MgSc3Ir2 (P4/mmm)

MgSc3Ir2 was derived from MgSc3Ru2 (P4/mmm) by replacing Ru by Ir.

Structure relaxed by r2SCAN in our DFT code. Relaxed separately: the hybrid HSE06 (our DFT code).

Computing times, on virtual CPUs of a shared AMD EPYC server
Method | k-points | One run
r2SCAN (our DFT code) | 11×11×3 | 28 s on 1 CPU
SCAN (VASP) | 11×11×3 | not given
OFR2 (VASP) | 11×11×3 | not given
HSE06 (our DFT code) | 9×9×3 | 77 s on 4 CPUs
HISS+SOC (our DFT code) | 9×9×3 | 4 min on 16 CPUs
One run is the wall time to compute the 6-atom cell from scratch, at fixed geometry with those k-points, plus any analysis of its bands, orbitals and charges, which differs between methods.

The plasma energy is the unscreened one, from the bands' slopes on the Fermi surface, which was sampled on a fine grid of its own, and not on the k-mesh. It is not the plasmon's energy, which is shifted by transitions between bands. Among metals that have been measured, Drude fits to optical data mostly come within 10% of such values for simple and noble metals. They are up to about 40% lower for transition metals and their compounds, and lower still for strongly correlated ones. The mean over directions is a root mean square. Spin-orbit coupling can matter with Ir: in tests on metals with 5d elements, it lowered the plasma energy by 5% typically and 17% at most. The resistivity is only the part that phonons cause in a perfect, ordered crystal, by the Boltzmann equation with harmonic phonons and no thermal expansion. In tests, half of 74 compounds measured 1.1 to 2 times r2SCAN's value, or 1.2 to 2.1 times PBEsol's, in part from their defects. A quarter measured more, carbides often several times as much, and a few about a third less than was computed. Spin-orbit coupling is left out, and can matter with Ir: in tests with Ta, W, Re, Ir and Pt, leaving it out put the resistivity 4 to 36% low. The mean over directions is the inverse of the mean conductivity, and is near a polycrystal's value. HSE06 tends to make a metal's bands too wide and its moments too large, so a GGA is often nearer to measurement.

The crystal is tetragonal (P4/mmm). Its primitive cell in POSCAR format:
MgSc3Ir2
1.0
3.1283 0 0
0 3.1283 0
0 0 11.9113
Mg Sc Ir
1 3 2
Direct
0.5 0.5 0.5
0 0 0
0 0 0.2801
0 0 0.7199
0.5 0.5 0.1445
0.5 0.5 0.8555

At 0 K, r2SCAN finds no imaginary vibration in a supercell of 192 atoms.

Method | Formation energy (eV/atom) | Volume per atom (Å³) | Resistivity from phonons at 300 K (mean over directions), in μΩ cm | Drude plasma energy (mean over directions), in eV
r2SCAN | −0.808 | 19.43 | 16.7 | 3.99
HSE06 | −0.879 | 19.49 | n/a | n/a

It has no band gap in r2SCAN. It has none in HSE06 or HISS+SOC either.